Relaxed structures: SiO2

In SiO2, one O atom in 16 was replaced by N, F or P. All runs used one cell of 24 atoms, in which the atoms and the lattice relaxed.

N substituting for O in SiO2 (P42/mnm), 1 in 16, spin-polarized, relaxed in r2SCAN (VASP):
{"group": "Imm2", "cell": {"a": 5.924, "b": 10.734, "c": 5.938}, "sites": [["N", "2a", 0, 0, 0.6974], ["O", "2a", 0, 0, 0.3022], ["O", "2b", 0, 0.5, 0.3062], ["O", "2b", 0, 0.5, 0.6938], ["O", "4d", 0, 0.2505, 0.3056], ["O", "4d", 0, 0.2515, 0.6938], ["O", "8e", 0.1939, 0.3754, 0.9998], ["O", "8e", 0.1948, 0.1259, 0.0014], ["Si", "2a", 0, 0, 0.0038], ["Si", "2b", 0, 0.5, 0.9988], ["Si", "4d", 0, 0.1264, 0.4977], ["Si", "4d", 0, 0.2498, 0.9988], ["Si", "4d", 0, 0.3751, 0.5006]]}

F substituting for O in SiO2 (P42/mnm), 1 in 16, relaxed in r2SCAN (VASP):
{"group": "Imm2", "cell": {"a": 5.944, "b": 10.79, "c": 6.096}, "sites": [["F", "2a", 0, 0, 0.7383], ["O", "2a", 0, 0, 0.3021], ["O", "2b", 0, 0.5, 0.3073], ["O", "2b", 0, 0.5, 0.6906], ["O", "4d", 0, 0.2516, 0.6902], ["O", "4d", 0, 0.2538, 0.3032], ["O", "8e", 0.1934, 0.376, 0.9974], ["O", "8e", 0.194, 0.1267, 0.0037], ["Si", "2a", 0, 0, 0.0211], ["Si", "2b", 0, 0.5, 0.9987], ["Si", "4d", 0, 0.1323, 0.4834], ["Si", "4d", 0, 0.2501, 0.9918], ["Si", "4d", 0, 0.3764, 0.5002]]}

P substituting for O in SiO2 (P42/mnm), 1 in 16, spin-polarized, relaxed in r2SCAN (VASP):
{"group": "Imm2", "cell": {"a": 5.987, "b": 10.77, "c": 6.519}, "sites": [["O", "2a", 0, 0, 0.307], ["O", "2b", 0, 0.5, 0.3368], ["O", "2b", 0, 0.5, 0.6909], ["O", "4d", 0, 0.2546, 0.6918], ["O", "4d", 0, 0.2577, 0.3285], ["O", "8e", 0.1867, 0.3745, 0.9847], ["O", "8e", 0.1905, 0.1307, 0.0196], ["P", "2a", 0, 0, 0.7143], ["Si", "2a", 0, 0, 0.0457], ["Si", "2b", 0, 0.5, 0.9566], ["Si", "4d", 0, 0.1356, 0.4833], ["Si", "4d", 0, 0.2494, 0.959], ["Si", "4d", 0, 0.3765, 0.5031]]}
